Computed properties of ZnSiS3 (R3c)

The starting structure is that of Al2O3 (R-3c), with Al replaced by equal parts of Zn and Si and O replaced by S in one ordered arrangement.

How was it computed?
PBE: plane-wave DFT (GPAW), gave the structure
HSE06@PBE: hybrid DFT (GPAW), at the PBE geometry
PET-OMat-S: machine-learned potential, relaxed for itself

Computing times, on virtual CPUs of a shared server
Method | k-points | One run
PBE (GPAW) | 5×5×5 | 3.3 min on 2 CPUs
HSE06@PBE (GPAW) | 3×3×3 | 1.8 min on 2 CPUs
PET-OMat-S | n/a | under 1 s on 1 CPU
One run is the wall time to compute the 10-atom cell from scratch, at fixed geometry with those k-points, plus any analysis of its bands, orbitals and charges, which differs between methods.

The HSE06@PBE k-mesh misses a band edge, which was reached by a step of 0.21 eV along the PBE bands. The formation energy's elemental references include the S8 molecule. In PBE, the valence edge lies off the points of symmetry and was only roughly located, which at times puts the hole mass 10% or more off.

What does the calculation predict?
Property | Method and value
Band gap (eV) | PBE gives 0.36, HSE06@PBE gives 1.15
Formation energy (eV/atom) | PBE gives −0.398, PET-OMat-S gives −0.381
Volume per atom (Å³) | PBE gives 17.33, PET-OMat-S gives 17.31
Bulk modulus (GPa) | PET-OMat-S gives 83
Harmonic-mean electron mass (m_e) | PBE gives 0.153
Harmonic-mean hole mass (m_e) | PBE gives 0.66

In PBE the gap is indirect; the valence edge is mainly S p; the conduction edge is mainly S p, Si s and S s.

What is known of its stability?
At 0 K, PET-OMat-S finds no imaginary vibration in a supercell of 80 atoms.

Where are the atoms?
The crystal is trigonal (R3c). Its primitive cell in POSCAR format:
ZnSiS3
1.0
-5.415 -1.7547 3.0391
-5.415 3.5093 0
-5.415 -1.7547 -3.0391
Si S Zn
2 6 2
Direct
0.355 0.355 0.355
0.855 0.855 0.855
0.2266 0.9617 0.5652
0.4617 0.7266 0.0652
0.5652 0.2266 0.9617
0.9617 0.5652 0.2266
0.0652 0.4617 0.7266
0.7266 0.0652 0.4617
0.1415 0.1415 0.1415
0.6415 0.6415 0.6415